Relaxed structures: RbCo2Se2

Films of RbCo2Se2 with (101) faces were cut to different thicknesses. Each has the bulk's composition, and bare surfaces. The in-plane lattice was held at the bulk's, and all atoms relaxed.

The (101) surface of RbCo2Se2 (I4/mmm), 3.7 Å film, spin-polarized, relaxed in PBEsol:
5
Lattice="3.8171 0 0 -1.9085 7.0574 0 0 0 15.543" pbc="T T F"
Se 1.909 1.536 6.364
Co 0 2.473 7.111
Rb 1.909 6.023 7.771
Co 1.909 2.516 8.432
Se 0 3.453 9.179

The (101) surface of RbCo2Se2 (I4/mmm), 7.4 Å film, spin-polarized, relaxed in PBEsol:
10
Lattice="3.8171 0 0 -1.9085 7.0574 0 0 0 19.2196" pbc="T T F"
Se 1.909 2.164 6.431
Co 0 2.81 7.263
Rb 1.909 6.117 7.265
Co 1.909 2.377 8.83
Se 0 3.605 9.317
Se 1.909 0.349 9.902
Co 0 1.577 10.39
Co 1.909 1.144 11.957
Rb 1.909 4.895 11.955
Se 0 1.79 12.788

The (101) surface of RbCo2Se2 (I4/mmm), 11.0 Å film, spin-polarized, relaxed in PBEsol:
15
Lattice="3.8171 0 0 -1.9085 7.0574 0 0 0 22.8962" pbc="T T F"
Se 1.909 1.781 6.4
Co 0 2.598 7.117
Rb 1.909 6.086 7.376
Co 1.909 2.29 8.71
Se 0 3.537 9.124
Se 1.909 0.486 10.139
Co 0 1.739 10.552
Rb 1.909 4.989 11.448
Co 1.909 1.181 12.345
Se 0 2.434 12.757
Se 0 6.441 13.773
Co 0 0.63 14.187
Rb 1.909 3.891 15.52
Co 1.909 0.322 15.779
Se 0 1.139 16.496
